Relaxed structures: Ag2AlF5

In Ag2AlF5, every Ag atom was replaced by Na, Cu or Au. Each began in the structure of Ag2AlF5, and the atoms and the lattice relaxed within its symmetry.

Ag2AlF5 (Immm), relaxed in PBEsol (VASP):
{"group": "Immm", "cell": {"a": 3.693, "b": 5.602, "c": 9.876}, "sites": [["Ag", "4i", 0, 0, 0.3553], ["Al", "2a", 0, 0, 0], ["F", "2b", 0, 0.5, 0.5], ["F", "8l", 0, 0.2273, 0.1296]]}

Na2AlF5 (Immm), held on the lattice of Ag2AlF5, relaxed in PBEsol (VASP):
{"group": "Immm", "cell": {"a": 3.693, "b": 5.602, "c": 9.877}, "sites": [["Al", "2a", 0, 0, 0], ["F", "2b", 0, 0.5, 0.5], ["F", "8l", 0, 0.2299, 0.129], ["Na", "4i", 0, 0, 0.3237]]}
